Relaxed structures: Li3Tl

One point defect at a time was put into Li3Tl: Li vacancy (next to 8 Li); Li vacancy (next to 4 Li and 4 Tl); O interstitial. The perfect cell has 32 atoms. Its lattice was held, and the atoms relaxed.

Li3Tl (Fm-3m), relaxed in r2SCAN:
{"group": "Fm-3m", "cell": {"a": 6.641}, "sites": [["Li", "4a", 0, 0, 0], ["Li", "8c", 0.25, 0.25, 0.25], ["Tl", "4b", 0, 0, 0.5]]}

A neutral Li vacancy (next to 8 Li) in Li3Tl (Fm-3m), 32-atom cell, relaxed in r2SCAN:
{"group": "Fm-3m", "cell": {"a": 13.282}, "sites": [["Li", "4b", 0, 0, 0.5], ["Li", "24d", 0, 0.25, 0.25], ["Li", "32f", 0.119, 0.119, 0.119], ["Li", "32f", 0.1275, 0.1275, 0.3725], ["Tl", "8c", 0.25, 0.25, 0.25], ["Tl", "24e", 0, 0, 0.2596]]}

A neutral Li vacancy (next to 8 Li) in Li3Tl (Fm-3m), 32-atom cell, relaxed in PBEsol:
{"group": "Fm-3m", "cell": {"a": 13.176}, "sites": [["Li", "4b", 0, 0, 0.5], ["Li", "24d", 0, 0.25, 0.25], ["Li", "32f", 0.1185, 0.1185, 0.1185], ["Li", "32f", 0.1276, 0.1276, 0.3724], ["Tl", "8c", 0.25, 0.25, 0.25], ["Tl", "24e", 0, 0, 0.2604]]}

A neutral Li vacancy (next to 4 Li and 4 Tl) in Li3Tl (Fm-3m), 32-atom cell, relaxed in r2SCAN:
{"group": "F-43m", "cell": {"a": 13.282}, "sites": [["Li", "4b", 0, 0, 0.5], ["Li", "4c", 0.25, 0.25, 0.25], ["Li", "4d", 0.25, 0.25, 0.75], ["Li", "16e", 0.1098, 0.3902, 0.3902], ["Li", "16e", 0.1264, 0.1264, 0.6264], ["Li", "24f", 0, 0, 0.2554], ["Li", "24g", 0.0058, 0.25, 0.25], ["Tl", "16e", 0.1229, 0.1229, 0.3771], ["Tl", "16e", 0.1256, 0.1256, 0.8744]]}

A neutral Li vacancy (next to 4 Li and 4 Tl) in Li3Tl (Fm-3m), 32-atom cell, relaxed in PBEsol:
{"group": "F-43m", "cell": {"a": 13.176}, "sites": [["Li", "4b", 0, 0, 0.5], ["Li", "4c", 0.25, 0.25, 0.25], ["Li", "4d", 0.25, 0.25, 0.75], ["Li", "16e", 0.1111, 0.1111, 0.1111], ["Li", "16e", 0.1261, 0.1261, 0.6261], ["Li", "24f", 0, 0, 0.2552], ["Li", "24g", 0.0051, 0.25, 0.25], ["Tl", "16e", 0.1233, 0.1233, 0.3767], ["Tl", "16e", 0.1249, 0.1249, 0.8751]]}

A neutral O interstitial in Li3Tl (Fm-3m), 32-atom cell, relaxed in r2SCAN:
{"group": "I4mm", "cell": {"a": 9.392, "c": 13.282}, "sites": [["Li", "2a", 0, 0, 0.0057], ["Li", "2a", 0, 0, 0.4803], ["Li", "4b", 0, 0.5, 0.0177], ["Li", "8c", 0.2438, 0.2438, 0.2528], ["Li", "8d", 0, 0.2034, 0.6211], ["Li", "8d", 0, 0.2445, 0.1282], ["Li", "8d", 0, 0.2578, 0.3763], ["Li", "8d", 0, 0.2711, 0.8769], ["O", "2a", 0, 0, 0.6151], ["Tl", "2a", 0, 0, 0.2574], ["Tl", "2a", 0, 0, 0.7962], ["Tl", "4b", 0, 0.5, 0.241], ["Tl", "8c", 0.2411, 0.2411, 0.9985]]}

A neutral O interstitial in Li3Tl (Fm-3m), 32-atom cell, relaxed in PBEsol:
33
Lattice="0 6.5879 6.5879 6.5879 0 6.5879 6.5879 6.5879 0" pbc="T T T"
Li 4.942 5.083 1.48
Li 1.582 1.944 1.919
O 1.499 3.294 3.269
Tl 3.887 3.294 3.269
Tl 6.544 6.476 3.269
Li 1.582 4.644 4.619
Li 8.17 8.532 4.619
Li 8.252 4.905 4.88
Li 4.931 8.185 4.966
Li 4.942 1.505 5.058
Li 4.942 5.083 5.058
Tl 6.544 3.294 6.451
Li 0.197 6.588 6.563
Tl 3.142 6.588 6.563
Li 6.785 6.588 6.563
Tl 9.73 6.588 6.563
Li 9.892 9.882 6.638
Tl 6.544 9.882 6.674
Li 4.942 8.092 8.068
Li 4.931 4.991 8.16
Li 11.519 8.185 8.16
Li 8.251 8.271 8.246
Li 8.251 11.493 8.246
Li 8.17 4.644 8.507
Tl 6.544 6.7 9.857
Li 9.892 6.662 9.857
Li 6.641 9.882 9.857
Tl 9.945 9.882 9.857
Li 12.889 9.882 9.857
Li 9.892 13.101 9.857
Li 8.252 8.271 11.468
Li 11.519 11.579 11.554
Li 9.892 9.882 13.077
